Lu3Ni2Si3 (Cmcm)

The starting structure is that of Lu3Fe2Si3 (Cmcm), with Fe replaced by Ni.

VASP relaxed the atoms and the lattice in PBE, with PBE PAW potentials (Si, Ni_pv, Lu_3), a 520 eV cutoff, Gaussian smearing of 0.1 eV and 7×7×2 k-points along the computed cell's own vectors. The spins are collinear and spin–orbit coupling is left out, so no moment has an orbital part. An atom's moment is the part within a sphere round it, so the atoms' moments needn't add up to the cell's.

Computing times, on virtual CPUs of a shared Intel Xeon server
Method | k-points | Work | Runs | Total CPU time
PBE (VASP) | 7×7×2 | 1 cell of 16 atoms, relaxed | 4 | 4.6 h
A total includes any relaxation, mostly from another method's geometry, and further runs for band edges, spin states, other properties or references, whose cells and meshes can differ.

The PBE formation energy is against the pure elements, each relaxed by the same method, and has no fitted corrections. In a test on known compounds, such values lay typically 0.05 eV per atom from measured enthalpies, and over 0.18 in one case of ten. It doesn't show whether the crystal is stable against other compounds.

The crystal is orthorhombic, Cmcm (No. 63), with a = 4.088 Å, b = 9.922 Å, c = 13.583 Å. These and the sites are of the conventional cell, and the computed one has 16 atoms.

Element | Site | Position | Spin moment in PBE (μB)
Si | 4c | 0, 0.6677, 1/4 | 0.00
Si | 8f | 0, 0.3819, 0.0379 | 0.00
Ni | 8f | 0, 0.2033, 0.5967 | 0.00
Lu | 4c | 0, 0.3684, 1/4 | 0.00
Lu | 8f | 0, 0.0874, 0.1103 | 0.00

Net spin moment of the 16-atom cell: PBE gives 0.00 μB
Formation energy: PBE gives −0.850 eV/atom
Volume: PBE gives 17.22 Å³ per atom

In PBE the state given has no atom with a moment of 0.1 μB or more, and no gap or one of under 0.1 eV. Its spins started with sizes of 1.5 μB on Ni. The crystal was first relaxed from a start with parallel spins, and two other patterns of signs were then tried at that geometry. Both ended with much the same moments as the first. An order that wasn't tried may lie lower. The relaxation kept the symmetry of the atoms and their starting spins. Any distortions of under 0.02 Å were then averaged out.